Relaxed structures: BaRuO3

One point defect at a time was put into BaRuO3: O vacancy (site 2 of 2); Ru vacancy; Ba vacancy (site 2 of 2). The perfect cell has 40 atoms. Its lattice was held, and the atoms relaxed.

A neutral O vacancy (site 2 of 2) in BaRuO3 (P63/mmc), 40-atom cell, relaxed in PBEsol:
{"group": "C2/m", "cell": {"a": 9.829, "b": 5.675, "c": 18.879, "beta": 90.0}, "sites": [["Ba", "2a", 0, 0, 0], ["Ba", "2c", 0, 0, 0.5], ["Ba", "4i", 0.0139, 0, 0.7497], ["Ba", "4i", 0.1595, 0.5, 0.3745], ["Ba", "4i", 0.1783, 0.5, 0.8727], ["O", "2d", 0, 0.5, 0.5], ["O", "4e", 0.25, 0.25, 0], ["O", "4f", 0.25, 0.25, 0.5], ["O", "4i", 0.0183, 0.5, 0.7544], ["O", "4i", 0.1702, 0, 0.3779], ["O", "4i", 0.1834, 0, 0.8687], ["O", "8j", 0.0768, 0.2691, 0.1204], ["O", "8j", 0.0943, 0.2664, 0.6268], ["O", "8j", 0.2304, 0.2494, 0.2511], ["Ru", "4i", 0.1526, 0.5, 0.1897], ["Ru", "4i", 0.1623, 0.5, 0.0551], ["Ru", "4i", 0.169, 0.5, 0.5586], ["Ru", "4i", 0.1787, 0.5, 0.692]]}

A neutral Ru vacancy in BaRuO3 (P63/mmc), 40-atom cell, relaxed in PBEsol:
39
Lattice="-2.8375 -4.9147 0 5.6751 0 0 0 0 18.8787" pbc="T T T"
O 1.42 -2.457 0.017
O 4.255 -2.457 0.017
Ba 0 0 0.033
O 2.838 -0.001 0.017
Ru 0 -3.276 1.116
O -1.329 -4.044 2.36
O 1.329 -4.044 2.36
O 0 -1.742 2.36
Ba 2.838 -1.638 2.423
Ru 0 -3.276 3.64
O 1.422 -2.455 4.713
O 4.253 -2.455 4.713
O 2.838 -0.004 4.713
Ba 0 0 4.782
Ru 2.838 -1.638 5.905
O 2.838 -3.205 6.89
O 1.481 -0.855 6.89
O 4.194 -0.855 6.89
Ba 0 -3.276 7.153
Ba 0 0 9.037
O 0 -4.814 9.534
O -1.331 -2.508 9.534
O 1.331 -2.508 9.534
Ru 0 -3.276 10.553
Ba 2.838 -1.638 11.553
O -1.327 -4.043 11.9
O 1.327 -4.043 11.9
O 0 -1.744 11.9
Ru 0 -3.276 13.096
Ba 0 0 14.041
O 0 -4.914 14.216
O -1.418 -2.458 14.216
O 1.418 -2.458 14.216
Ru 2.838 -1.638 15.286
Ba 0 -3.276 16.522
O 2.838 -3.173 16.553
O 1.508 -0.871 16.553
O 4.167 -0.871 16.553
Ru 2.838 -1.638 17.796

A neutral Ba vacancy (site 2 of 2) in BaRuO3 (P63/mmc), 40-atom cell, relaxed in PBEsol:
{"group": "P-3m1", "cell": {"a": 5.675, "c": 18.879}, "sites": [["Ba", "1b", 0, 0, 0.5], ["Ba", "2c", 0, 0, 0.2427], ["Ba", "2d", "1/3", "2/3", 0.1184], ["Ba", "2d", "1/3", "2/3", 0.6256], ["O", "3e", 0, 0.5, 0], ["O", "3f", 0, 0.5, 0.5], ["O", "6i", 0.0019, 0.5009, 0.2509], ["O", "6i", 0.1768, 0.3536, 0.3752], ["O", "6i", 0.1828, 0.3655, 0.8741], ["Ru", "2d", "1/3", "2/3", 0.3083], ["Ru", "2d", "1/3", "2/3", 0.4414], ["Ru", "2d", "1/3", "2/3", 0.8073], ["Ru", "2d", "1/3", "2/3", 0.9455]]}
